Relaxed structures: Sn3Si4C5Ge2

In Sn3Si4C5Ge2, every Sn atom was replaced by Ta or Pb. Each began in the structure of Sn3Si4C5Ge2, and the atoms and the lattice relaxed within its symmetry.

Ta3Si4C5Ge2 (Cm), unstable to distortion according to a learned potential, relaxed in r2SCAN (VASP):
{"group": "Cm", "cell": {"a": 12.509, "b": 3.053, "c": 10.014, "beta": 90.08}, "sites": [["C", "2a", 0.2135, 0.5, 0.9049], ["C", "2a", 0.3297, 0, 0.1334], ["C", "2a", 0.348, 0.5, 0.4271], ["C", "2a", 0.3685, 0, 0.7011], ["C", "2a", 0.4841, 0.5, 0.9164], ["Ge", "2a", 0.1325, 0, 0.5994], ["Ge", "2a", 0.1363, 0.5, 0.253], ["Si", "2a", 0.2118, 0, 0.0105], ["Si", "2a", 0.3166, 0, 0.5263], ["Si", "2a", 0.3309, 0.5, 0.2382], ["Si", "2a", 0.3352, 0.5, 0.7967], ["Ta", "2a", 0.0137, 0, 0.3939], ["Ta", "2a", 0.037, 0.5, 0.7817], ["Ta", "2a", 0.492, 0, 0.0673]]}

Ta3Si4C5Ge2 (Cm), unstable to distortion according to a learned potential, relaxed in PBE (VASP):
{"group": "Cm", "cell": {"a": 12.56, "b": 3.065, "c": 10.024, "beta": 90.31}, "sites": [["C", "2a", 0.2103, 0.5, 0.9046], ["C", "2a", 0.3287, 0, 0.1302], ["C", "2a", 0.3478, 0.5, 0.4256], ["C", "2a", 0.3666, 0, 0.7017], ["C", "2a", 0.4835, 0.5, 0.9178], ["Ge", "2a", 0.133, 0, 0.6004], ["Ge", "2a", 0.1408, 0.5, 0.2568], ["Si", "2a", 0.2082, 0, 0.0112], ["Si", "2a", 0.3177, 0, 0.5249], ["Si", "2a", 0.3331, 0.5, 0.7972], ["Si", "2a", 0.3378, 0.5, 0.2344], ["Ta", "2a", 0.0136, 0, 0.3931], ["Ta", "2a", 0.0363, 0.5, 0.783], ["Ta", "2a", 0.4927, 0, 0.0691]]}

Pb3Si4C5Ge2 (Cm), held on the lattice of Sn3Si4C5Ge2, relaxed in r2SCAN (VASP):
{"group": "Cm", "cell": {"a": 13.301, "b": 3.178, "c": 10.05, "beta": 92.05}, "sites": [["C", "2a", 0.2423, 0.5, 0.0766], ["C", "2a", 0.3125, 0, 0.8291], ["C", "2a", 0.3389, 0.5, 0.5663], ["C", "2a", 0.3584, 0, 0.3004], ["C", "2a", 0.4717, 0.5, 0.1036], ["Ge", "2a", 0.1182, 0.5, 0.8013], ["Ge", "2a", 0.1467, 0, 0.4247], ["Pb", "2a", 0.0143, 0, 0.6091], ["Pb", "2a", 0.0916, 0.5, 0.208], ["Pb", "2a", 0.4596, 0, 0.945], ["Si", "2a", 0.2273, 0, 0.9763], ["Si", "2a", 0.2925, 0.5, 0.7352], ["Si", "2a", 0.3211, 0, 0.4691], ["Si", "2a", 0.3549, 0.5, 0.2054]]}

Pb3Si4C5Ge2 (Cm), held on the lattice of Sn3Si4C5Ge2, relaxed in PBE (VASP):
{"group": "Cm", "cell": {"a": 13.573, "b": 3.177, "c": 10.158, "beta": 92.25}, "sites": [["C", "2a", 0.2435, 0.5, 0.0762], ["C", "2a", 0.3109, 0, 0.8283], ["C", "2a", 0.3391, 0.5, 0.5666], ["C", "2a", 0.3556, 0, 0.3006], ["C", "2a", 0.4692, 0.5, 0.1049], ["Ge", "2a", 0.1198, 0.5, 0.8053], ["Ge", "2a", 0.1493, 0, 0.4254], ["Pb", "2a", 0.0146, 0, 0.609], ["Pb", "2a", 0.0914, 0.5, 0.2048], ["Pb", "2a", 0.4583, 0, 0.9436], ["Si", "2a", 0.2288, 0, 0.9762], ["Si", "2a", 0.2928, 0.5, 0.734], ["Si", "2a", 0.3231, 0, 0.4699], ["Si", "2a", 0.3536, 0.5, 0.2051]]}
